Relaxed structures: BeTe

The crystal structure of BeTe was changed from wurtzite to NiAs type, zinc blende or rocksalt. The composition was held, and the atoms and the lattice relaxed within each structure's symmetry.

BeTe (P63/mmc), unstable to distortion according to a learned potential, relaxed in PBEsol (Quantum ESPRESSO):
{"group": "P6_3/mmc", "cell": {"a": 3.809, "c": 5.952}, "sites": [["Be", "2a", 0, 0, 0], ["Te", "2c", "1/3", "2/3", 0.25]]}

BeTe (Fm-3m), unstable to distortion according to a learned potential, relaxed in PBEsol (Quantum ESPRESSO):
{"group": "Fm-3m", "cell": {"a": 5.304}, "sites": [["Be", "4a", 0, 0, 0], ["Te", "4b", 0, 0, 0.5]]}
